Relaxed structures: Mg2Y

Films of Mg2Y with (10-10) faces were cut to different thicknesses. Each has the bulk's composition, and bare surfaces. The in-plane lattice was held at the bulk's, and all atoms relaxed.

The (10-10) surface of Mg2Y (P63/mmc), 5.2 Å film, relaxed in PBEsol (VASP):
12
Lattice="6.0022 0 0 0 9.7448 0 0 0 16.5568" pbc="T T F"
Mg 3.001 2.436 6.402
Y 0 0.731 6.834
Y 0 4.141 6.834
Mg 1.442 7.309 7.361
Mg 4.56 7.309 7.361
Mg 3.001 0 8.278
Mg 3.001 4.872 8.278
Mg 1.442 2.436 9.196
Mg 4.56 2.436 9.196
Y 0 5.604 9.723
Y 0 9.013 9.723
Mg 3.001 7.309 10.155

The (10-10) surface of Mg2Y (P63/mmc), 10.4 Å film, relaxed in PBEsol (VASP):
24
Lattice="6.0022 0 0 0 9.7448 0 0 0 21.755" pbc="T T F"
Mg 3.001 2.436 6.395
Y 0 0.721 6.813
Y 0 4.152 6.813
Mg 1.446 7.309 7.348
Mg 4.557 7.309 7.348
Mg 3.001 4.887 8.294
Mg 3.001 9.73 8.294
Mg 1.481 2.436 9.212
Mg 4.521 2.436 9.212
Y 0 5.51 9.985
Mg 3.001 7.309 10.036
Y 0 9.107 9.985
Mg 0 2.436 11.719
Y 3.001 0.638 11.77
Y 3.001 4.235 11.77
Mg 1.52 7.309 12.543
Mg 4.482 7.309 12.543
Mg 0 0.015 13.461
Mg 0 4.858 13.461
Mg 1.555 2.436 14.407
Mg 4.447 2.436 14.407
Y 3.001 5.593 14.942
Y 3.001 9.024 14.942
Mg 0 7.309 15.36

The (10-10) surface of Mg2Y (P63/mmc), 15.6 Å film, relaxed in PBEsol (VASP):
36
Lattice="6.0022 0 0 0 9.7448 0 0 0 26.9533" pbc="T T F"
Mg 3.001 2.436 6.391
Y 0 0.719 6.81
Y 0 4.154 6.81
Mg 1.447 7.309 7.351
Mg 4.555 7.309 7.351
Mg 3.001 4.886 8.279
Mg 3.001 9.732 8.279
Mg 1.477 2.436 9.2
Mg 4.525 2.436 9.2
Y 0 5.505 9.975
Mg 3.001 7.309 10.04
Y 0 9.113 9.975
Y 3.001 0.639 11.746
Mg 0 2.436 11.717
Y 3.001 4.233 11.746
Mg 1.537 7.309 12.568
Mg 4.466 7.309 12.568
Mg 0 0 13.477
Mg 0 4.872 13.477
Mg 1.537 2.436 14.385
Mg 4.466 2.436 14.385
Y 3.001 5.512 15.208
Mg 0 7.309 15.236
Y 3.001 9.106 15.208
Mg 3.001 2.436 16.913
Y 0 0.632 16.978
Y 0 4.24 16.978
Mg 1.477 7.309 17.753
Mg 4.525 7.309 17.753
Mg 3.001 0.013 18.674
Mg 3.001 4.859 18.674
Mg 1.447 2.436 19.602
Mg 4.555 2.436 19.602
Y 0 5.591 20.143
Y 0 9.026 20.143
Mg 3.001 7.309 20.562
